Relaxed structures: Ca4Ir

In Ca4Ir, one Ir atom in 8 was replaced by Fe, Co or Au. All runs used one cell of 40 atoms, in which the atoms and the lattice relaxed.

Ca4Ir (Pm-3m), relaxed in r2SCAN:
{"group": "Pm-3m", "cell": {"a": 5.594}, "sites": [["Ca", "1a", 0, 0, 0], ["Ca", "3c", 0, 0.5, 0.5], ["Ir", "1b", 0.5, 0.5, 0.5]]}

Ca4Ir (Pm-3m), relaxed in PBEsol:
{"group": "Pm-3m", "cell": {"a": 5.526}, "sites": [["Ca", "1a", 0, 0, 0], ["Ca", "3c", 0, 0.5, 0.5], ["Ir", "1b", 0.5, 0.5, 0.5]]}

Ca4Ir (Pm-3m), relaxed in HISS:
{"group": "Pm-3m", "cell": {"a": 5.632}, "sites": [["Ca", "1a", 0, 0, 0], ["Ca", "3c", 0, 0.5, 0.5], ["Ir", "1b", 0.5, 0.5, 0.5]]}

Ca4Ir (Pm-3m), relaxed in HSE06:
{"group": "Pm-3m", "cell": {"a": 5.619}, "sites": [["Ca", "1a", 0, 0, 0], ["Ca", "3c", 0, 0.5, 0.5], ["Ir", "1b", 0.5, 0.5, 0.5]]}

Fe substituting for Ir in Ca4Ir (Pm-3m), 1 in 8, spin-polarized, relaxed in r2SCAN:
{"group": "Pm-3m", "cell": {"a": 11.219}, "sites": [["Ca", "6e", 0, 0, 0.2569], ["Ca", "6f", 0.2502, 0.5, 0.5], ["Ca", "8g", 0.2477, 0.2477, 0.2477], ["Ca", "12h", 0, 0.2507, 0.5], ["Fe", "1a", 0, 0, 0], ["Ir", "1b", 0.5, 0.5, 0.5], ["Ir", "3c", 0, 0.5, 0.5], ["Ir", "3d", 0, 0, 0.5]]}

Fe substituting for Ir in Ca4Ir (Pm-3m), 1 in 8, spin-polarized, relaxed in PBEsol:
{"group": "Pm-3m", "cell": {"a": 11.067}, "sites": [["Ca", "6e", 0, 0, 0.2546], ["Ca", "6f", 0.2501, 0.5, 0.5], ["Ca", "8g", 0.2478, 0.2478, 0.2478], ["Ca", "12h", 0, 0.2505, 0.5], ["Fe", "1a", 0, 0, 0], ["Ir", "1b", 0.5, 0.5, 0.5], ["Ir", "3c", 0, 0.5, 0.5], ["Ir", "3d", 0, 0, 0.5]]}

Fe substituting for Ir in Ca4Ir (Pm-3m), 1 in 8, spin-polarized, relaxed in HISS:
{"group": "Pm-3m", "cell": {"a": 11.302}, "sites": [["Ca", "6e", 0, 0, 0.258], ["Ca", "6f", 0.2502, 0.5, 0.5], ["Ca", "8g", 0.2473, 0.2473, 0.2473], ["Ca", "12h", 0, 0.2509, 0.5], ["Fe", "1a", 0, 0, 0], ["Ir", "1b", 0.5, 0.5, 0.5], ["Ir", "3c", 0, 0.5, 0.5], ["Ir", "3d", 0, 0, 0.5]]}

Fe substituting for Ir in Ca4Ir (Pm-3m), 1 in 8, spin-polarized, relaxed in HSE06:
{"group": "Pm-3m", "cell": {"a": 11.274}, "sites": [["Ca", "6e", 0, 0, 0.2581], ["Ca", "6f", 0.2502, 0.5, 0.5], ["Ca", "8g", 0.2473, 0.2473, 0.2473], ["Ca", "12h", 0, 0.2509, 0.5], ["Fe", "1a", 0, 0, 0], ["Ir", "1b", 0.5, 0.5, 0.5], ["Ir", "3c", 0, 0.5, 0.5], ["Ir", "3d", 0, 0, 0.5]]}

Co substituting for Ir in Ca4Ir (Pm-3m), 1 in 8, relaxed in r2SCAN:
{"group": "Pm-3m", "cell": {"a": 11.177}, "sites": [["Ca", "6e", 0, 0, 0.2499], ["Ca", "6f", 0.2501, 0.5, 0.5], ["Ca", "8g", 0.2483, 0.2483, 0.2483], ["Ca", "12h", 0, 0.2501, 0.5], ["Co", "1a", 0, 0, 0], ["Ir", "1b", 0.5, 0.5, 0.5], ["Ir", "3c", 0, 0.5, 0.5], ["Ir", "3d", 0, 0, 0.5]]}

Co substituting for Ir in Ca4Ir (Pm-3m), 1 in 8, relaxed in PBEsol:
{"group": "Pm-3m", "cell": {"a": 11.035}, "sites": [["Ca", "6e", 0, 0, 0.2489], ["Ca", "6f", 0.25, 0.5, 0.5], ["Ca", "8g", 0.2487, 0.2487, 0.2487], ["Ca", "12h", 0, 0.25, 0.5], ["Co", "1a", 0, 0, 0], ["Ir", "1b", 0.5, 0.5, 0.5], ["Ir", "3c", 0, 0.5, 0.5], ["Ir", "3d", 0, 0, 0.5]]}

Co substituting for Ir in Ca4Ir (Pm-3m), 1 in 8, relaxed in HISS:
{"group": "Pm-3m", "cell": {"a": 11.247}, "sites": [["Ca", "6e", 0, 0, 0.249], ["Ca", "6f", 0.25, 0.5, 0.5], ["Ca", "8g", 0.2481, 0.2481, 0.2481], ["Ca", "12h", 0, 0.25, 0.5], ["Co", "1a", 0, 0, 0], ["Ir", "1b", 0.5, 0.5, 0.5], ["Ir", "3c", 0, 0.5, 0.5], ["Ir", "3d", 0, 0, 0.5]]}

Co substituting for Ir in Ca4Ir (Pm-3m), 1 in 8, relaxed in HSE06:
{"group": "Pm-3m", "cell": {"a": 11.22}, "sites": [["Ca", "6e", 0, 0, 0.2492], ["Ca", "6f", 0.2501, 0.5, 0.5], ["Ca", "8g", 0.2482, 0.2482, 0.2482], ["Ca", "12h", 0, 0.25, 0.5], ["Co", "1a", 0, 0, 0], ["Ir", "1b", 0.5, 0.5, 0.5], ["Ir", "3c", 0, 0.5, 0.5], ["Ir", "3d", 0, 0, 0.5]]}

Au substituting for Ir in Ca4Ir (Pm-3m), 1 in 8, relaxed in r2SCAN:
{"group": "Pm-3m", "cell": {"a": 11.244}, "sites": [["Au", "1a", 0, 0, 0], ["Ca", "6e", 0, 0, 0.2589], ["Ca", "6f", 0.2501, 0.5, 0.5], ["Ca", "8g", 0.251, 0.251, 0.251], ["Ca", "12h", 0, 0.2508, 0.5], ["Ir", "1b", 0.5, 0.5, 0.5], ["Ir", "3c", 0, 0.5, 0.5], ["Ir", "3d", 0, 0, 0.5]]}

Au substituting for Ir in Ca4Ir (Pm-3m), 1 in 8, relaxed in PBEsol:
{"group": "Pm-3m", "cell": {"a": 11.106}, "sites": [["Au", "1a", 0, 0, 0], ["Ca", "6e", 0, 0, 0.2585], ["Ca", "6f", 0.2501, 0.5, 0.5], ["Ca", "8g", 0.251, 0.251, 0.251], ["Ca", "12h", 0, 0.2508, 0.5], ["Ir", "1b", 0.5, 0.5, 0.5], ["Ir", "3c", 0, 0.5, 0.5], ["Ir", "3d", 0, 0, 0.5]]}

Au substituting for Ir in Ca4Ir (Pm-3m), 1 in 8, relaxed in HISS:
{"group": "Pm-3m", "cell": {"a": 11.325}, "sites": [["Au", "1a", 0, 0, 0], ["Ca", "6e", 0, 0, 0.26], ["Ca", "6f", 0.2501, 0.5, 0.5], ["Ca", "8g", 0.2509, 0.2509, 0.2509], ["Ca", "12h", 0, 0.2509, 0.5], ["Ir", "1b", 0.5, 0.5, 0.5], ["Ir", "3c", 0, 0.5, 0.5], ["Ir", "3d", 0, 0, 0.5]]}

Au substituting for Ir in Ca4Ir (Pm-3m), 1 in 8, relaxed in HSE06:
{"group": "Pm-3m", "cell": {"a": 11.296}, "sites": [["Au", "1a", 0, 0, 0], ["Ca", "6e", 0, 0, 0.2597], ["Ca", "6f", 0.2501, 0.5, 0.5], ["Ca", "8g", 0.2508, 0.2508, 0.2508], ["Ca", "12h", 0, 0.2509, 0.5], ["Ir", "1b", 0.5, 0.5, 0.5], ["Ir", "3c", 0, 0.5, 0.5], ["Ir", "3d", 0, 0, 0.5]]}
